Relaxed structures: SrCaSc2P2O2

In SrCaSc2P2O2, every P atom was replaced by N, As or Sb. Each began in the structure of SrCaSc2P2O2, and the atoms and the lattice relaxed within its symmetry.

SrCaSc2P2O2 (Pm), relaxed in r2SCAN (our DFT code):
{"group": "Pm", "cell": {"a": 6.032, "b": 4.414, "c": 6.802, "beta": 90.9}, "sites": [["Ca", "1a", 0.9921, 0, 0.7888], ["O", "1b", 0.4253, 0.5, 0.3673], ["O", "1b", 0.9281, 0.5, 0.6425], ["P", "1a", 0.4773, 0, 0.765], ["P", "1a", 0.99, 0, 0.222], ["Sc", "1b", 0.0925, 0.5, 0.3873], ["Sc", "1b", 0.5928, 0.5, 0.6209], ["Sr", "1a", 0.4979, 0, 0.2062]]}

SrCaSc2P2O2 (Pm), relaxed in N12 (VASP):
{"group": "Pm", "cell": {"a": 5.938, "b": 4.36, "c": 6.731, "beta": 90.87}, "sites": [["Ca", "1a", 0.9947, 0, 0.7866], ["O", "1b", 0.4237, 0.5, 0.3687], ["O", "1b", 0.9267, 0.5, 0.641], ["P", "1a", 0.4802, 0, 0.7697], ["P", "1a", 0.993, 0, 0.2176], ["Sc", "1b", 0.0882, 0.5, 0.3829], ["Sc", "1b", 0.5889, 0.5, 0.6251], ["Sr", "1a", 0.5007, 0, 0.2084]]}

SrCaSc2P2O2 (Pm), relaxed in rVV10 (our DFT code):
{"group": "Pm", "cell": {"a": 6.055, "b": 4.361, "c": 6.927, "beta": 90.93}, "sites": [["Ca", "1a", 0.994, 0, 0.7933], ["O", "1b", 0.4258, 0.5, 0.3679], ["O", "1b", 0.9287, 0.5, 0.6422], ["P", "1a", 0.4752, 0, 0.7705], ["P", "1a", 0.9901, 0, 0.216], ["Sc", "1b", 0.091, 0.5, 0.3873], ["Sc", "1b", 0.5914, 0.5, 0.6209], ["Sr", "1a", 0.4998, 0, 0.2018]]}

SrCaSc2P2O2 (Pm), relaxed in r2SCAN+rVV10 (our DFT code):
{"group": "Pm", "cell": {"a": 6.022, "b": 4.419, "c": 6.725, "beta": 90.94}, "sites": [["Ca", "1a", 0.9915, 0, 0.7879], ["O", "1b", 0.4263, 0.5, 0.3647], ["O", "1b", 0.9289, 0.5, 0.6454], ["P", "1a", 0.4753, 0, 0.7622], ["P", "1a", 0.989, 0, 0.2242], ["Sc", "1b", 0.0936, 0.5, 0.3879], ["Sc", "1b", 0.5938, 0.5, 0.621], ["Sr", "1a", 0.4975, 0, 0.2067]]}

SrCaSc2P2O2 (Pm), relaxed in PBEsol0+SOC (our DFT code):
{"group": "Pm", "cell": {"a": 5.987, "b": 4.399, "c": 6.695, "beta": 90.89}, "sites": [["Ca", "1a", 0.991, 0, 0.7881], ["O", "1b", 0.4259, 0.5, 0.3652], ["O", "1b", 0.9285, 0.5, 0.6442], ["P", "1a", 0.4763, 0, 0.7619], ["P", "1a", 0.9886, 0, 0.2255], ["Sc", "1b", 0.0944, 0.5, 0.3888], ["Sc", "1b", 0.5947, 0.5, 0.6195], ["Sr", "1a", 0.4966, 0, 0.2066]]}

SrCaSc2P2O2 (Pm), relaxed in WC (SIESTA):
{"group": "Pm", "cell": {"a": 6.003, "b": 4.429, "c": 6.66, "beta": 90.94}, "sites": [["Ca", "1a", 0.9917, 0, 0.7859], ["O", "1b", 0.4261, 0.5, 0.3627], ["O", "1b", 0.9287, 0.5, 0.6478], ["P", "1a", 0.4752, 0, 0.7598], ["P", "1a", 0.9894, 0, 0.2269], ["Sc", "1b", 0.0932, 0.5, 0.3881], ["Sc", "1b", 0.5934, 0.5, 0.6213], ["Sr", "1a", 0.4983, 0, 0.2075]]}

SrCaSc2N2O2 (Pm), relaxed in PBEsol (GPAW):
{"group": "Pm", "cell": {"a": 5.38, "b": 3.622, "c": 6.702, "beta": 90.18}, "sites": [["Ca", "1a", 0.0326, 0, 0.8296], ["N", "1a", 0.0016, 0, 0.1939], ["N", "1a", 0.4773, 0, 0.7958], ["O", "1b", 0.4248, 0.5, 0.377], ["O", "1b", 0.9301, 0.5, 0.6356], ["Sc", "1b", 0.0523, 0.5, 0.3448], ["Sc", "1b", 0.5504, 0.5, 0.6599], ["Sr", "1a", 0.5269, 0, 0.1633]]}

SrCaSc2N2O2 (Pm), relaxed in N12 (VASP):
{"group": "Pm", "cell": {"a": 5.464, "b": 3.592, "c": 6.618, "beta": 90.17}, "sites": [["Ca", "1a", 0.0386, 0, 0.8281], ["N", "1a", 0.472, 0, 0.7955], ["N", "1a", 0.999, 0, 0.1933], ["O", "1b", 0.4207, 0.5, 0.3776], ["O", "1b", 0.9255, 0.5, 0.6357], ["Sc", "1b", 0.0555, 0.5, 0.344], ["Sc", "1b", 0.5527, 0.5, 0.6608], ["Sr", "1a", 0.532, 0, 0.165]]}

SrCaSc2N2O2 (Pm), relaxed in rVV10 (our DFT code):
{"group": "Pm", "cell": {"a": 5.513, "b": 3.655, "c": 6.728, "beta": 90.17}, "sites": [["Ca", "1a", 0.0367, 0, 0.8289], ["N", "1a", 0.4734, 0, 0.7958], ["N", "1a", 0.9988, 0, 0.193], ["O", "1b", 0.4226, 0.5, 0.3772], ["O", "1b", 0.9277, 0.5, 0.6359], ["Sc", "1b", 0.0542, 0.5, 0.344], ["Sc", "1b", 0.5519, 0.5, 0.6608], ["Sr", "1a", 0.5307, 0, 0.1644]]}

SrCaSc2N2O2 (Pm), relaxed in HSE06 (our DFT code):
{"group": "Pm", "cell": {"a": 5.47, "b": 3.626, "c": 6.691, "beta": 90.18}, "sites": [["Ca", "1a", 0.0357, 0, 0.8291], ["N", "1a", 0.4757, 0, 0.7959], ["N", "1a", 0.999, 0, 0.194], ["O", "1b", 0.422, 0.5, 0.3782], ["O", "1b", 0.9269, 0.5, 0.6341], ["Sc", "1b", 0.0549, 0.5, 0.3438], ["Sc", "1b", 0.5524, 0.5, 0.6605], ["Sr", "1a", 0.5293, 0, 0.1645]]}

SrCaSc2As2O2 (started in Pm), unstable to distortion according to a learned potential, relaxed in PBEsol (GPAW) (doubtful: it relaxed to a cell whose proportions differ from the given one's by over 8%):
{"group": "Pmm2", "cell": {"a": 4.066, "b": 6.114, "c": 6.845}, "sites": [["As", "1a", 0, 0, 0.2994], ["As", "1b", 0, 0.5, 0.6961], ["Ca", "1a", 0, 0, 0.8385], ["O", "1c", 0.5, 0, 0.7038], ["O", "1d", 0.5, 0.5, 0.3104], ["Sc", "2h", 0.5, 0.2501, 0.5033], ["Sr", "1b", 0, 0.5, 0.1453]]}

SrCaSc2As2O2 (Pm), unstable to distortion according to a learned potential, relaxed in N12 (VASP):
{"group": "Pm", "cell": {"a": 6.087, "b": 4.046, "c": 6.833, "beta": 90.0}, "sites": [["As", "1a", 0.4371, 0, 0.6972], ["As", "1a", 0.937, 0, 0.2999], ["Ca", "1a", 0.937, 0, 0.834], ["O", "1b", 0.4369, 0.5, 0.3109], ["O", "1b", 0.937, 0.5, 0.704], ["Sc", "1b", 0.1873, 0.5, 0.5035], ["Sc", "1b", 0.6867, 0.5, 0.5034], ["Sr", "1a", 0.437, 0, 0.147]]}

SrCaSc2As2O2 (Pm), unstable to distortion according to a learned potential, relaxed in rVV10 (our DFT code):
{"group": "Pm", "cell": {"a": 6.202, "b": 4.105, "c": 6.94, "beta": 90.0}, "sites": [["As", "1a", 0.063, 0, 0.2947], ["As", "1a", 0.563, 0, 0.6993], ["Ca", "1a", 0.063, 0, 0.8409], ["O", "1b", 0.063, 0.5, 0.703], ["O", "1b", 0.563, 0.5, 0.3115], ["Sc", "1b", 0.3132, 0.5, 0.5033], ["Sc", "1b", 0.8129, 0.5, 0.5032], ["Sr", "1a", 0.563, 0, 0.1443]]}

SrCaSc2As2O2 (Pm), unstable to distortion according to a learned potential, relaxed in HSE06 (our DFT code):
{"group": "Pm", "cell": {"a": 6.16, "b": 4.105, "c": 6.874, "beta": 90.01}, "sites": [["As", "1a", 0.4369, 0, 0.6984], ["As", "1a", 0.9371, 0, 0.2978], ["Ca", "1a", 0.937, 0, 0.8363], ["O", "1b", 0.437, 0.5, 0.313], ["O", "1b", 0.937, 0.5, 0.7004], ["Sc", "1b", 0.1871, 0.5, 0.5029], ["Sc", "1b", 0.6867, 0.5, 0.503], ["Sr", "1a", 0.4371, 0, 0.1483]]}

SrCaSc2Sb2O2 (Pmm2), unstable to distortion according to a learned potential, relaxed in PBEsol (GPAW):
{"group": "Pmm2", "cell": {"a": 4.161, "b": 6.337, "c": 7.226}, "sites": [["Ca", "1a", 0, 0, 0.8187], ["O", "1c", 0.5, 0, 0.6858], ["O", "1d", 0.5, 0.5, 0.3264], ["Sb", "1a", 0, 0, 0.284], ["Sb", "1b", 0, 0.5, 0.7137], ["Sc", "2h", 0.5, 0.2501, 0.5031], ["Sr", "1b", 0, 0.5, 0.1652]]}

SrCaSc2Sb2O2 (started in Pmm2), unstable to distortion according to a learned potential, relaxed in N12 (VASP):
{"group": "Pm", "cell": {"a": 6.325, "b": 4.127, "c": 7.242, "beta": 90.01}, "sites": [["Ca", "1a", 0.063, 0, 0.8123], ["O", "1b", 0.0631, 0.5, 0.685], ["O", "1b", 0.5629, 0.5, 0.328], ["Sb", "1a", 0.063, 0, 0.2829], ["Sb", "1a", 0.563, 0, 0.7164], ["Sc", "1b", 0.3133, 0.5, 0.5034], ["Sc", "1b", 0.8128, 0.5, 0.5034], ["Sr", "1a", 0.5629, 0, 0.1686]]}

SrCaSc2Sb2O2 (Pmm2), unstable to distortion according to a learned potential, relaxed in rVV10 (our DFT code):
{"group": "Pmm2", "cell": {"a": 4.206, "b": 6.429, "c": 7.323}, "sites": [["Ca", "1a", 0, 0, 0.8205], ["O", "1c", 0.5, 0, 0.6851], ["O", "1d", 0.5, 0.5, 0.3273], ["Sb", "1a", 0, 0, 0.2795], ["Sb", "1b", 0, 0.5, 0.7169], ["Sc", "2h", 0.5, 0.25, 0.503], ["Sr", "1b", 0, 0.5, 0.1646]]}

SrCaSc2Sb2O2 (Pmm2), unstable to distortion according to a learned potential, relaxed in r2SCAN+rVV10 (our DFT code):
{"group": "Pmm2", "cell": {"a": 4.201, "b": 6.375, "c": 7.225}, "sites": [["Ca", "1a", 0, 0, 0.8186], ["O", "1c", 0.5, 0, 0.6853], ["O", "1d", 0.5, 0.5, 0.327], ["Sb", "1a", 0, 0, 0.2826], ["Sb", "1b", 0, 0.5, 0.7144], ["Sc", "2h", 0.5, 0.2501, 0.5029], ["Sr", "1b", 0, 0.5, 0.1663]]}

SrCaSc2Sb2O2 (Pmm2), unstable to distortion according to a learned potential, relaxed in PBEsol0+SOC (our DFT code):
{"group": "Pmm2", "cell": {"a": 4.229, "b": 6.33, "c": 7.13}, "sites": [["Ca", "1a", 0, 0, 0.816], ["O", "1c", 0.5, 0, 0.6846], ["O", "1d", 0.5, 0.5, 0.3268], ["Sb", "1a", 0, 0, 0.2856], ["Sb", "1b", 0, 0.5, 0.7125], ["Sc", "2h", 0.5, 0.2501, 0.5028], ["Sr", "1b", 0, 0.5, 0.169]]}

SrCaSc2Sb2O2 (Pmm2), unstable to distortion according to a learned potential, relaxed in HSE06 (our DFT code):
{"group": "Pmm2", "cell": {"a": 4.247, "b": 6.382, "c": 7.228}, "sites": [["Ca", "1a", 0, 0, 0.8156], ["O", "1c", 0.5, 0, 0.6829], ["O", "1d", 0.5, 0.5, 0.3284], ["Sb", "1a", 0, 0, 0.284], ["Sb", "1b", 0, 0.5, 0.7143], ["Sc", "2h", 0.5, 0.2502, 0.5028], ["Sr", "1b", 0, 0.5, 0.1692]]}

SrCaSc2Sb2O2 (Pmm2), unstable to distortion according to a learned potential, relaxed in WC (SIESTA):
{"group": "Pmm2", "cell": {"a": 4.159, "b": 6.356, "c": 7.259}, "sites": [["Ca", "1a", 0, 0, 0.8195], ["O", "1c", 0.5, 0, 0.6847], ["O", "1d", 0.5, 0.5, 0.3279], ["Sb", "1a", 0, 0, 0.2824], ["Sb", "1b", 0, 0.5, 0.715], ["Sc", "2h", 0.5, 0.2501, 0.5031], ["Sr", "1b", 0, 0.5, 0.1644]]}

SrCaSc2As2O2 (Pm), held on the lattice of SrCaSc2P2O2, relaxed in r2SCAN (our DFT code):
{"group": "Pm", "cell": {"a": 6.032, "b": 4.413, "c": 6.803, "beta": 90.89}, "sites": [["As", "1a", 0.4423, 0, 0.6962], ["As", "1a", 0.9407, 0, 0.3047], ["Ca", "1a", 0.9489, 0, 0.8185], ["O", "1b", 0.4355, 0.5, 0.3089], ["O", "1b", 0.9417, 0.5, 0.7034], ["Sc", "1b", 0.1702, 0.5, 0.485], ["Sc", "1b", 0.6697, 0.5, 0.5222], ["Sr", "1a", 0.447, 0, 0.1611]]}

SrCaSc2As2O2 (Pm), held on the lattice of SrCaSc2P2O2, relaxed in PBEsol (GPAW):
{"group": "Pm", "cell": {"a": 5.987, "b": 4.437, "c": 6.648, "beta": 90.96}, "sites": [["As", "1a", 0.4414, 0, 0.6903], ["As", "1a", 0.9387, 0, 0.3097], ["Ca", "1a", 0.9445, 0, 0.8188], ["O", "1b", 0.4348, 0.5, 0.3025], ["O", "1b", 0.9416, 0.5, 0.71], ["Sc", "1b", 0.1765, 0.5, 0.4924], ["Sc", "1b", 0.676, 0.5, 0.5155], ["Sr", "1a", 0.4425, 0, 0.1608]]}

SrCaSc2As2O2 (Pm), held on the lattice of SrCaSc2P2O2, relaxed in N12 (VASP):
{"group": "Pm", "cell": {"a": 5.938, "b": 4.356, "c": 6.736, "beta": 90.88}, "sites": [["As", "1a", 0.4401, 0, 0.6922], ["As", "1a", 0.9367, 0, 0.3121], ["Ca", "1a", 0.9406, 0, 0.8145], ["O", "1b", 0.4346, 0.5, 0.3041], ["O", "1b", 0.9408, 0.5, 0.7092], ["Sc", "1b", 0.1829, 0.5, 0.4992], ["Sc", "1b", 0.6822, 0.5, 0.5088], ["Sr", "1a", 0.4382, 0, 0.1599]]}

SrCaSc2As2O2 (Pm), held on the lattice of SrCaSc2P2O2, relaxed in rVV10 (our DFT code):
{"group": "Pm", "cell": {"a": 6.054, "b": 4.362, "c": 6.928, "beta": 90.92}, "sites": [["As", "1a", 0.4399, 0, 0.6967], ["As", "1a", 0.9364, 0, 0.3031], ["Ca", "1a", 0.9393, 0, 0.8259], ["O", "1b", 0.4343, 0.5, 0.3071], ["O", "1b", 0.9405, 0.5, 0.7057], ["Sc", "1b", 0.1843, 0.5, 0.5003], ["Sc", "1b", 0.6838, 0.5, 0.5066], ["Sr", "1a", 0.4375, 0, 0.1546]]}

SrCaSc2As2O2 (Pm), held on the lattice of SrCaSc2P2O2, relaxed in HSE06 (our DFT code):
{"group": "Pm", "cell": {"a": 6.021, "b": 4.406, "c": 6.837, "beta": 90.85}, "sites": [["As", "1a", 0.4392, 0, 0.6953], ["As", "1a", 0.9358, 0, 0.3072], ["Ca", "1a", 0.9379, 0, 0.8186], ["O", "1b", 0.4343, 0.5, 0.3089], ["O", "1b", 0.9398, 0.5, 0.7028], ["Sc", "1b", 0.1868, 0.5, 0.5028], ["Sc", "1b", 0.6862, 0.5, 0.5038], ["Sr", "1a", 0.4359, 0, 0.1607]]}
